Relaxed structures: In

Films of In with (110) faces were cut to different thicknesses. Each has the bulk's composition, and bare surfaces. The in-plane lattice was held at the bulk's, and all atoms relaxed.

The (110) surface of In (Im-3m), 10.7 Å film, relaxed in PBE (GPAW):
4
Lattice="3.2865 0 0 -1.0955 3.0985 0 0 0 21.051" pbc="T T F"
In 1.095 1.549 6.583
In 0 0 9.239
In 1.095 1.549 11.812
In 0 0 14.468

The (110) surface of In (Im-3m), 13.4 Å film, relaxed in PBE (GPAW):
5
Lattice="3.2865 0 0 -1.0955 3.0985 0 0 0 23.7347" pbc="T T F"
In 1.095 1.549 6.481
In 0 0 9.18
In 1.095 1.549 11.867
In 0 0 14.555
In 1.095 1.549 17.254
